Relaxed structures: WMoO6

In WMoO6, a fraction x of the W atoms was replaced by Te. Every composition used one cell of 16 atoms with 2 of these sites, and the atoms and the lattice relaxed.

TeMoO6 (P4/mmm), unstable to distortion according to a learned potential, relaxed in LDA (VASP):
{"group": "P4/mmm", "cell": {"a": 5.32, "c": 3.764}, "sites": [["Mo", "1b", 0, 0, 0.5], ["O", "1a", 0, 0, 0], ["O", "1c", 0.5, 0.5, 0], ["O", "4k", 0.249, 0.249, 0.5], ["Te", "1d", 0.5, 0.5, 0.5]]}
